Crystal record: Ti6CoCuRh4 (I4/mmm)

This crystal was derived from Ti3RuRh2 (P4/mmm) by replacing Ru by Co, then replacing 50% of the Co by Cu in an ordered pattern.

Structure relaxed by r2SCAN in a DFT program. Relaxed separately: the hybrid HSE06 and PBEsol.

Computing times, on virtual CPUs of a shared AMD EPYC server
Method | k-points | One run
r2SCAN | 7×7×7 | 2.1 min on 1 CPU
PBEsol | 7×7×7 | 82 s on 1 CPU
r2SCAN (second run) | 7×7×7 | 83 s on 1 CPU
HSE06 | 7×7×7 | 1.8 min on 16 CPUs
HISS | 7×7×7 | 88 s on 16 CPUs
PBEsol+DMFT (w2dynamics) | 8×8×8 | not given
One run is the wall time to compute the 12-atom cell from scratch, at fixed geometry with those k-points, plus any analysis of its bands, orbitals and charges, which differs between methods. DMFT's k-points and times are for primitive cells, which can have fewer atoms, and one run covers its bands and all the iterations of its loop.

A machine-learned potential finds that this structure, once disturbed, distorts and gains at least 13 meV per atom. r2SCAN tends to overstate a metal's moments. HSE06 tends to make a metal's bands too wide and its moments too large, so a GGA is often nearer to measurement. The density of states is a broadened average over interpolated bands, and can be 20% or more from the value at the Fermi level itself. Bulk Ti6CoCuRh4 was computed with parallel spins. At its relaxed geometry under PBEsol, the lower of two antiparallel starts ends within 15 meV per magnetic atom, so the true order is left open. That test may not hold for r2SCAN, which finds much larger moments.

The crystal is tetragonal, I4/mmm (No. 139), with a = 4.333 Å, c = 18.457 Å. Its sites are Ti 4d (0, 1/2, 1/4), 8g (0, 1/2, 0.0801); Cu 2b (0, 0, 1/2); Co 2a (0, 0, 0); Rh 4e (0, 0, 0.3334), 4e (0, 0, 0.1660).

Property | r2SCAN | HSE06 | PBEsol
Formation energy (eV/atom) | −0.618 | n/a | −0.573
Spin moment per atom (μB) | 0.13 | 0.23 | 0.08
Volume per atom (Å³) | 14.44 | n/a | 14.09
Density of states within 0.4 eV of E_F (states/eV per atom) | 0.99 | 0.60 | 1.16

It has no band gap in r2SCAN, and the states at the Fermi level are mainly Ti d and Rh d. It has none in HSE06 or HISS either. The hybrid HISS in a DFT program disagrees on the spin moment per atom, giving 0.47 μB. Dynamical mean-field theory (PBEsol+DMFT in w2dynamics; U = 7.3 eV and J = 0.88 eV on Co d; U = 4.5 eV and J = 0.67 eV on Rh d; U = 3.7 eV and J = 0.57 eV on Ti d) describes the paramagnet at 600 K. Such results depend on U and J. The paramagnet is a Fermi liquid. It has a mass enhancement of 1.4 and no large unscreened d moment.

At 0 K, r2SCAN finds no imaginary vibration at the zone centre, though PBEsol finds it unstable, with imaginary vibration at the zone centre (down to 44i cm⁻¹).